Cs3NbO8 (I-42m)

Cs3NbO8 was modelled from Rb3NbO8 (I-42m) by replacing Rb by Cs.

Method
The geometry is from PBE (VASP, 520 eV cutoff) under symmetry constraints. Single-point runs followed with the hybrid HSE06@PBE (GPAW). Values from the machine-learned potential SevenNet-l3i5 follow a separate relaxation.

Computing times, on virtual CPUs of a shared server
Method | k-points | One run
PBE (VASP) | 5×5×5 | not given
revTPSS (VASP) | 5×5×5 | not given
HSE06@PBE (GPAW) | 3×3×3 | 3.4 min on 4 CPUs
SevenNet-l3i5 | n/a | under 1 s on 1 CPU
One run is the wall time to compute the 12-atom cell from scratch, at fixed geometry with those k-points, plus any analysis of its bands, orbitals and charges, which differs between methods.

The HSE06@PBE k-mesh misses a band edge, which was reached by a step of 0.12 eV along the PBE bands.

Structure
The crystal is tetragonal (I-42m). Its primitive cell in extended XYZ format, in Å:
12
Lattice="-3.758 3.758 4.2691 3.758 -3.758 4.2691 3.758 3.758 -4.2691" pbc="T T T"
O -0.966 0.966 7.047
O 0.966 0.966 1.491
O 2.792 2.792 -2.778
O 0.966 -0.966 7.047
O -2.294 2.294 4.105
O 2.294 2.294 4.433
O 1.464 1.464 0.164
O 2.294 -2.294 4.105
Cs 0 0 4.269
Cs 3.758 0 2.135
Cs 0 3.758 2.135
Nb 0 0 0

Stability
At 0 K, SevenNet-l3i5 finds no imaginary vibration at the zone centre.

Properties
Band gap (eV): PBE gives 2.85, HSE06@PBE gives 5.10
Formation energy (eV/atom): PBE gives −1.437, SevenNet-l3i5 gives −1.355
Volume per atom (Å³): PBE gives 20.10, SevenNet-l3i5 gives 20.37
Bulk modulus (GPa): SevenNet-l3i5 gives 21

In PBE the gap is indirect; the valence edge is mainly O p; the conduction edge is mainly Nb d.

Experiment
The measured lattice constant a is 7.3947 Å (Haxhillazi, 2003), while PBE gives 7.516 Å. The measured lattice constant c is 8.3454 Å (Haxhillazi, 2003), while PBE gives 8.538 Å. The measured volume per atom is 19.01 Å³ (Haxhillazi, 2003), while PBE gives 20.10 Å³.